Relaxed structures: AgP2

In AgP2, every Ag atom was replaced by Cu, Rh or Au. Each began in the structure of AgP2, and the atoms and the lattice relaxed within its symmetry.

AgP2 (P21/c), relaxed in r2SCAN:
{"group": "P2_1/c", "cell": {"a": 6.212, "b": 5.084, "c": 7.843, "beta": 113.35}, "sites": [["Ag", "4e", 0.1421, 0.5493, 0.9017], ["P", "4e", 0.2761, 0.2299, 0.1999], ["P", "4e", 0.4114, 0.5941, 0.5843]]}

CuP2 (P21/c), relaxed in r2SCAN:
{"group": "P2_1/c", "cell": {"a": 5.768, "b": 4.793, "c": 7.507, "beta": 112.5}, "sites": [["Cu", "4e", 0.1458, 0.54, 0.92], ["P", "4e", 0.2448, 0.2202, 0.1997], ["P", "4e", 0.4071, 0.6163, 0.5807]]}

RhP2 (P21/c), relaxed in r2SCAN:
{"group": "P2_1/c", "cell": {"a": 6.271, "b": 4.847, "c": 7.113, "beta": 124.09}, "sites": [["P", "4e", 0.2438, 0.2047, 0.1552], ["P", "4e", 0.3856, 0.6353, 0.5434], ["Rh", "4e", 0.0937, 0.5171, 0.8554]]}

RhP2 (P21/c), relaxed in PBEsol:
{"group": "P2_1/c", "cell": {"a": 6.084, "b": 4.931, "c": 6.971, "beta": 123.58}, "sites": [["P", "4e", 0.2385, 0.2007, 0.0921], ["P", "4e", 0.377, 0.6365, 0.8442], ["Rh", "4e", 0.081, 0.5125, 0.2369]]}

AuP2 (P21/c), relaxed in PBEsol:
{"group": "P2_1/c", "cell": {"a": 5.913, "b": 4.995, "c": 7.969, "beta": 109.48}, "sites": [["Au", "4e", 0.13, 0.6022, 0.8948], ["P", "4e", 0.266, 0.2078, 0.2205], ["P", "4e", 0.4113, 0.6038, 0.5859]]}

RhP2 (P21/c), held on the lattice of AgP2, relaxed in r2SCAN:
{"group": "P2_1/c", "cell": {"a": 6.212, "b": 5.084, "c": 7.843, "beta": 113.37}, "sites": [["P", "4e", 0.2542, 0.219, 0.6604], ["P", "4e", 0.4058, 0.5955, 0.5819], ["Rh", "4e", 0.1467, 0.5929, 0.9275]]}

RhP2 (P21/c), held on the lattice of AgP2, relaxed in PBEsol:
{"group": "P2_1/c", "cell": {"a": 6.142, "b": 5.018, "c": 7.759, "beta": 113.6}, "sites": [["P", "4e", 0.2341, 0.2393, 0.1769], ["P", "4e", 0.4093, 0.6319, 0.5734], ["Rh", "4e", 0.146, 0.5258, 0.9058]]}
